Relaxed structures: KTlCdSnS4

In KTlCdSnS4, every Sn atom was replaced by Si, Zr or Hf. Each began in the structure of KTlCdSnS4, and the atoms and the lattice relaxed within its symmetry.

KTlCdSnS4 (I222), relaxed in HSE06 (VASP):
{"group": "I222", "cell": {"a": 6.794, "b": 7.885, "c": 7.889}, "sites": [["Cd", "2c", 0, 0, 0.5], ["K", "2a", 0, 0, 0], ["S", "8k", 0.2293, 0.3349, 0.1642], ["Sn", "2d", 0, 0.5, 0], ["Tl", "2b", 0, 0.5, 0.5]]}

KTlCdSiS4 (I222), relaxed in PBEsol (VASP):
{"group": "I222", "cell": {"a": 6.485, "b": 7.611, "c": 7.616}, "sites": [["Cd", "2c", 0, 0, 0.5], ["K", "2a", 0, 0, 0], ["S", "8k", 0.2044, 0.3423, 0.1584], ["Si", "2d", 0, 0.5, 0], ["Tl", "2b", 0, 0.5, 0.5]]}

KTlCdSiS4 (I222), relaxed in r2SCAN (VASP):
{"group": "I222", "cell": {"a": 6.545, "b": 7.723, "c": 7.745}, "sites": [["Cd", "2c", 0, 0, 0.5], ["K", "2a", 0, 0, 0], ["S", "8k", 0.202, 0.3449, 0.1553], ["Si", "2d", 0, 0.5, 0], ["Tl", "2b", 0, 0.5, 0.5]]}

KTlCdZrS4 (I222), unstable to distortion according to a learned potential, relaxed in PBEsol (VASP):
{"group": "I222", "cell": {"a": 6.529, "b": 7.741, "c": 7.769}, "sites": [["Cd", "2d", 0, 0.5, 0], ["K", "2a", 0, 0, 0], ["S", "8k", 0.2325, 0.1736, 0.6707], ["Tl", "2b", 0, 0.5, 0.5], ["Zr", "2c", 0, 0, 0.5]]}

KTlCdZrS4 (I222), unstable to distortion according to a learned potential, relaxed in r2SCAN (VASP):
{"group": "I222", "cell": {"a": 6.633, "b": 7.888, "c": 7.907}, "sites": [["Cd", "2d", 0, 0.5, 0], ["K", "2a", 0, 0, 0], ["S", "8k", 0.2312, 0.1703, 0.6676], ["Tl", "2b", 0, 0.5, 0.5], ["Zr", "2c", 0, 0, 0.5]]}

KTlCdHfS4 (I222), unstable to distortion according to a learned potential, relaxed in PBEsol (VASP):
{"group": "I222", "cell": {"a": 6.509, "b": 7.748, "c": 7.772}, "sites": [["Cd", "2d", 0, 0.5, 0], ["Hf", "2c", 0, 0, 0.5], ["K", "2a", 0, 0, 0], ["S", "8k", 0.2296, 0.1724, 0.6695], ["Tl", "2b", 0, 0.5, 0.5]]}

KTlCdHfS4 (I222), unstable to distortion according to a learned potential, relaxed in r2SCAN (VASP):
{"group": "I222", "cell": {"a": 6.606, "b": 7.89, "c": 7.906}, "sites": [["Cd", "2d", 0, 0.5, 0], ["Hf", "2c", 0, 0, 0.5], ["K", "2a", 0, 0, 0], ["S", "8k", 0.2278, 0.1689, 0.6663], ["Tl", "2b", 0, 0.5, 0.5]]}
